Relaxed structures: MnAu

Biaxial strain was applied to MnAu in the (111) plane. Positive strain is tensile. The atoms and the rest of the lattice relaxed, so that the only stress is the imposed one.

MnAu (Pm-3m), -3% biaxial strain in the (111) plane, spin-polarized, relaxed in PBE (GPAW):
{"group": "R-3m", "cell": {"a": 4.396, "c": 5.674}, "sites": [["Au", "3b", 0, 0, 0.5], ["Mn", "3a", 0, 0, 0]]}

MnAu (Pm-3m), -1.5% biaxial strain in the (111) plane, spin-polarized, relaxed in PBE (GPAW):
{"group": "R-3m", "cell": {"a": 4.464, "c": 5.605}, "sites": [["Au", "3b", 0, 0, 0.5], ["Mn", "3a", 0, 0, 0]]}

MnAu (Pm-3m), +1.5% biaxial strain in the (111) plane, spin-polarized, relaxed in PBE (GPAW):
{"group": "R-3m", "cell": {"a": 4.6, "c": 5.506}, "sites": [["Au", "3b", 0, 0, 0.5], ["Mn", "3a", 0, 0, 0]]}

MnAu (Pm-3m), +3% biaxial strain in the (111) plane, spin-polarized, relaxed in PBE (GPAW):
{"group": "R-3m", "cell": {"a": 4.668, "c": 5.468}, "sites": [["Au", "3b", 0, 0, 0.5], ["Mn", "3a", 0, 0, 0]]}

MnAu (Pm-3m), +3% biaxial strain in the (111) plane, other dimensions held, spin-polarized, relaxed in PBE (GPAW):
{"group": "R-3m", "cell": {"a": 4.668, "c": 5.551}, "sites": [["Au", "3b", 0, 0, 0.5], ["Mn", "3a", 0, 0, 0]]}
